Trigonal In4P2NSb from first principles

This crystal was built from In4P2AsSb (R3m; itself made from InAs by substitution) by replacing As by N.

Method
r2SCAN: meta-GGA DFT (VASP), gave the structure
PBEsol: plane-wave DFT (VASP), relaxed for itself
MACE-MPA-0: machine-learned potential, relaxed for itself

Computing times, on virtual CPUs of a shared Intel Xeon server
Method | k-points | One run
r2SCAN (VASP) | 10×10×10 | 3.8 min on 12 CPUs
PBEsol (VASP) | 10×10×10 | 3.2 min on 4 CPUs
MACE-MPA-0 | n/a | under 1 s on 1 CPU
One run is the wall time to compute the 8-atom cell from scratch, at fixed geometry with those k-points, plus any analysis of its bands, orbitals and charges, which differs between methods.

The formation energy's elemental references include orthorhombic P. The density of states is a broadened average over interpolated bands, and can be 20% or more from the value at the Fermi level itself.

Structure
data_In4P2NSb
_symmetry_space_group_name_H-M 'R3m'
_symmetry_Int_Tables_number 160
_cell_length_a 4.111
_cell_length_b 4.111
_cell_length_c 41.184
_cell_angle_alpha 90
_cell_angle_beta 90
_cell_angle_gamma 120
loop_
_atom_site_label
_atom_site_fract_x
_atom_site_fract_y
_atom_site_fract_z
P1 0 0 0.7414
P2 0 0 0.2583
N1 0 0 0.9999
In1 0 0 0.6787
In2 0 0 0.4291
In3 0 0 0.1974
In4 0 0 0.9474
Sb1 0 0 0.498

Properties
Property | Method and value
Formation energy (eV/atom) | r2SCAN gives −0.068, PBEsol gives 0.060, MACE-MPA-0 gives 0.044
Volume per atom (Å³) | r2SCAN gives 25.11, PBEsol gives 24.74, MACE-MPA-0 gives 25.76
Bulk modulus (GPa) | MACE-MPA-0 gives 61
Density of states at E_F (states/eV per atom) | r2SCAN gives 0.09, PBEsol gives 0.12

It has no band gap in r2SCAN.

Stability
At 0 K, MACE-MPA-0 finds no imaginary vibration in a supercell of 32 atoms.